Relaxed structures: MnSi2

Films of MnSi2 with (101) faces were cut to different thicknesses. Each has the bulk's composition, and bare surfaces. The in-plane lattice was held at the bulk's, and all atoms relaxed.

The (101) surface of MnSi2 (I4/mcm), 3.6 Å film, relaxed in PBE (doubtful):
6
Lattice="4.6453 0.0001 0 -1.1687 4.4959 0 0 0 15.5042" pbc="T T F"
Si 2.985 3.02 6.612
Mn 0.652 3.076 6.914
Si 0.6 0.681 7.229
Si 2.907 0.2 8.275
Mn 1.686 2.301 8.591
Si 3.999 2.356 8.892

The (101) surface of MnSi2 (I4/mcm), 5.4 Å film, relaxed in PBE (doubtful):
9
Lattice="4.6453 0.0001 0 -1.1687 4.4959 0 0 0 17.3061" pbc="T T F"
Si 2.881 2.843 6.65
Mn 0.524 3.012 6.916
Si 0.544 0.61 7.214
Si 2.944 0.142 8.186
Mn 1.69 2.155 8.653
Si -0.574 2.861 9.12
Si 0.484 0.657 10.093
Mn 2.813 1.242 10.39
Si 2.057 3.481 10.656

The (101) surface of MnSi2 (I4/mcm), 7.2 Å film, relaxed in PBE (doubtful):
12
Lattice="4.6453 0.0001 0 -1.1687 4.4959 0 0 0 19.1079" pbc="T T F"
Si 2.957 2.961 6.649
Mn 0.607 3.11 6.932
Si 0.627 0.739 7.118
Si 3.013 0.277 8.163
Mn 1.732 2.271 8.652
Si -0.564 2.938 9.07
Si 0.594 0.631 10.038
Mn 2.943 1.297 10.456
Si 1.662 3.292 10.945
Si -0.597 2.83 11.99
Mn 4.069 0.459 12.176
Si 1.719 0.608 12.459

The (101) surface of MnSi2 (I4/mcm), 9.0 Å film, relaxed in PBE (doubtful):
15
Lattice="4.6453 0.0001 0 -1.1687 4.4959 0 0 0 20.9097" pbc="T T F"
Si 2.907 2.89 6.634
Mn 0.558 3.04 6.923
Si 0.575 0.668 7.133
Si 2.97 0.194 8.188
Mn 1.69 2.202 8.655
Si -0.623 2.879 9.03
Si 0.533 0.577 10.063
Mn 2.873 1.269 10.455
Si 1.624 3.326 10.847
Si -0.503 2.786 11.879
Mn 4.074 0.358 12.255
Si 1.809 1.092 12.722
Si 1.701 3.389 13.777
Mn -0.645 3.97 13.987
Si -0.212 1.709 14.276
